Ru4Rh2CoIrAl8 (Cmmm)

Ru4Rh2CoIrAl8 was modelled from Ru2RhNiAl4 (Cmmm; itself made from RuAl by substitution) by replacing 50% of the Ni by Co in an ordered pattern, then replacing Ni by Ir.

Method
VASP relaxed the cell in PBEsol, with PBE PAW potentials (Al, Co, Ru_pv, Rh_pv, Ir), a 500 eV cutoff, Gaussian smearing of 0.1 eV. A copy was also relaxed with the machine-learned potential SevenNet-l3i5.

Computing times, on virtual CPUs of a shared server
Method | k-points | One run
PBEsol (VASP) | 6×5×6 | 2.2 min on 6 CPUs
r2SCAN (VASP) | 6×5×6 | 3 min on 16 CPUs
SevenNet-l3i5 | n/a | 1.4 s on 1 CPU
One run is the wall time to compute the 16-atom cell from scratch, at fixed geometry with those k-points, plus any analysis of its bands, orbitals and charges, which differs between methods.

The density of states is a broadened average over interpolated bands, and can be 20% or more from the value at the Fermi level itself. The properties listed below are for a state with no moment on Co.

Structure
data_Ru4Rh2CoIrAl8
_symmetry_space_group_name_H-M 'Cmmm'
_symmetry_Int_Tables_number 65
_cell_length_a 5.913
_cell_length_b 11.868
_cell_length_c 5.917
_cell_angle_alpha 90
_cell_angle_beta 90
_cell_angle_gamma 90
loop_
_atom_site_label
_atom_site_fract_x
_atom_site_fract_y
_atom_site_fract_z
Al1 0.2473 0.1263 0.2531
Co1 0 0 0.5
Ir1 0 0 0
Ru1 0 0.2497 0.5
Ru2 0 0.2506 0
Rh1 0 0.5 0.5
Rh2 0 0.5 0

Stability
At 0 K, SevenNet-l3i5 finds no imaginary vibration at the zone centre.

Properties
Formation energy (eV/atom): PBEsol gives −0.808, SevenNet-l3i5 gives −0.846
Volume per atom (Å³): PBEsol gives 12.98, SevenNet-l3i5 gives 13.50
Bulk modulus (GPa): SevenNet-l3i5 gives 217
Density of states within 0.4 eV of E_F (states/eV per atom): PBEsol gives 0.44

It has no band gap in PBEsol.